Relaxed structures: In3Al2As2Sb3

Films of In3Al2As2Sb3 with (11-20) faces were cut to different thicknesses. Each has the bulk's composition, and bare surfaces. Indices refer to the conventional cell of the ordered crystal (R3m). The in-plane lattice was held at the bulk's, and all atoms relaxed.

In3Al2As2Sb3 (R3m), relaxed in PBE (VASP):
{"group": "R3m", "cell": {"a": 4.444, "c": 54.536}, "sites": [["Al", "3a", 0, 0, 0.398], ["Al", "3a", 0, 0, 0.6005], ["As", "3a", 0, 0, 0.555], ["As", "3a", 0, 0, 0.9459], ["In", "3a", 0, 0, 0.2059], ["In", "3a", 0, 0, 0.7999], ["In", "3a", 0, 0, 0.9951], ["Sb", "3a", 0, 0, 0.1534], ["Sb", "3a", 0, 0, 0.3488], ["Sb", "3a", 0, 0, 0.7474]]}

The (11-20) surface of In3Al2As2Sb3 (R3m), 4.4 Å film, relaxed in PBE (VASP):
20
Lattice="18.359 0 0 -1.0756 7.6213 0 0 0 15.2219" pbc="T T F"
Sb 7.808 4.899 6.007
Sb 0.201 6.18 6.023
Sb 4.353 1.638 6.206
As 12.225 0.401 6.327
As 15.149 3.141 6.567
In 10.281 5.674 7.231
In 6.859 2.527 7.294
Al 2.459 6.923 7.281
Al 14.383 0.927 7.369
In 17.558 3.891 7.401
In 18.096 0.08 7.821
Al 2.996 3.112 7.941
Al 13.845 4.738 7.853
In 6.321 6.338 7.928
In 10.819 1.863 7.991
As 14.611 6.952 8.655
As 11.687 4.212 8.895
Sb 3.815 5.449 9.016
Sb 8.345 1.088 9.214
Sb 0.739 2.369 9.199

The (11-20) surface of In3Al2As2Sb3 (R3m), 6.7 Å film, relaxed in PBE (VASP):
30
Lattice="18.359 0 0 -1.0756 7.6213 0 0 0 17.4437" pbc="T T F"
Sb 7.663 5.085 6.061
Sb -0.093 6.543 6.089
As 12.192 0.481 6.309
Sb 4.154 1.858 6.251
As 14.883 3.325 6.527
In 6.901 2.453 6.809
In 17.446 3.939 6.865
In 10.36 5.611 6.889
Al 2.402 6.983 6.978
Al 14.439 0.953 7.151
Sb 8.445 1.001 8.722
In 11.314 1.422 8.722
Sb 0.686 2.486 8.722
Al 3.391 2.734 8.722
As 11.67 4.128 8.722
Al 14.169 4.363 8.722
Sb 3.808 5.461 8.722
In 6.729 5.819 8.722
As 14.564 7.009 8.722
In 17.286 7.339 8.722
Al 14.439 0.953 10.293
Al 2.402 6.983 10.466
In 6.901 2.453 10.635
In 17.446 3.939 10.579
In 10.36 5.611 10.554
As 14.883 3.325 10.916
As 12.192 0.481 11.135
Sb 4.154 1.858 11.193
Sb 7.663 5.085 11.383
Sb -0.093 6.543 11.355

The (11-20) surface of In3Al2As2Sb3 (R3m), 8.9 Å film, relaxed in PBE (VASP):
40
Lattice="18.359 0 0 -1.0756 7.6213 0 0 0 19.6656" pbc="T T F"
Sb 7.755 5.061 5.92
Sb -0.087 6.496 5.949
Sb 4.107 1.883 6.221
As 12.184 0.478 6.339
As 14.9 3.31 6.649
In 6.817 2.556 6.891
In 17.44 4 7.022
In 10.346 5.639 7.04
Al 2.323 7.036 7.029
Al 14.369 0.97 7.332
In 6.623 5.969 8.408
In 17.196 7.43 8.459
In 11.141 1.519 8.59
Al 3.313 2.857 8.618
Al 14.147 4.434 8.744
Sb 3.769 5.55 8.746
Sb 8.304 1.101 8.808
Sb 0.639 2.524 8.845
As 11.66 4.167 8.835
As 14.529 7.043 8.822
As 12.198 0.357 10.831
As 15.067 3.233 10.844
Sb 0.101 6.335 10.821
Al 14.685 0.623 10.921
Sb 4.307 1.739 10.92
Sb 7.766 4.912 10.858
Al 2.775 6.667 11.048
In 10.603 5.329 11.076
In 17.734 3.619 11.207
In 7.161 2.158 11.257
Al 13.831 4.781 12.334
In 17.978 0.189 12.644
In 10.884 1.828 12.625
Al 2.86 3.226 12.637
In 6.279 6.367 12.775
As 14.362 7.121 13.017
As 11.646 4.289 13.327
Sb 3.569 5.694 13.445
Sb 8.293 1.25 13.745
Sb 0.451 2.685 13.716
